Computed properties of Mg3PtSe2Te2 (Pmmm)

Mg3PtSe2Te2 was derived from Pb3SnSe2Te2 (Pmmm; itself made from PbSe by substitution) by replacing Pb by Mg, then replacing Sn by Pt.

How was it computed?
r2SCAN: meta-GGA DFT (VASP), gave the structure
PBEsol: plane-wave DFT (VASP), relaxed for itself
PET-OMat-S: machine-learned potential, relaxed for itself

Computing times, on virtual CPUs of a shared server
Method | k-points | One run
r2SCAN (VASP) | 9×6×5 | not given
r2SCAN (GPAW) | 9×6×5 | 4.1 min on 8 CPUs
PBEsol (VASP) | 9×6×5 | not given
MS2 (VASP) | 9×6×5 | not given
PET-OMat-S | n/a | under 1 s on 1 CPU
One run is the wall time to compute the 8-atom cell from scratch, at fixed geometry with those k-points, plus any analysis of its bands, orbitals and charges, which differs between methods.

A machine-learned potential finds that this structure, once disturbed, distorts and gains at least 73 meV per atom. The density of states is a broadened average over interpolated bands, and can be 20% or more from the value at the Fermi level itself.

Where are the atoms?
The crystal is orthorhombic (Pmmm). Its primitive cell in JSON:
{"lattice_angstrom": [[0.0, 0.0, -4.0317], [0.0, 5.6259, 0.0], [8.0033, 0.0, 0.0]], "species": ["Se", "Se", "Pt", "Te", "Te", "Mg", "Mg", "Mg"], "fractional": [[0.5, 0.0, 0.2231], [0.5, 0.0, 0.7769], [0.0, 0.0, 0.0], [0.0, 0.5, 0.0], [0.0, 0.5, 0.5], [0.5, 0.5, 0.2426], [0.0, 0.0, 0.5], [0.5, 0.5, 0.7574]]}

What does the calculation predict?
Formation energy (eV/atom): r2SCAN gives −0.764, PBEsol gives −0.650, PET-OMat-S gives −0.637
Volume per atom (Å³): r2SCAN gives 22.69, PBEsol gives 22.34, PET-OMat-S gives 23.22
Bulk modulus (GPa): PBEsol gives 64
Density of states at E_F (states/eV per atom): r2SCAN gives 0.32, PBEsol gives 0.32
Shear modulus (GPa): PBEsol gives 32

It has no band gap in r2SCAN, and the states at the Fermi level are mainly Pt d and Se p.

What is known of its stability?
At 0 K, PET-OMat-S finds it unstable, with imaginary vibration at the zone centre (down to 80i cm⁻¹).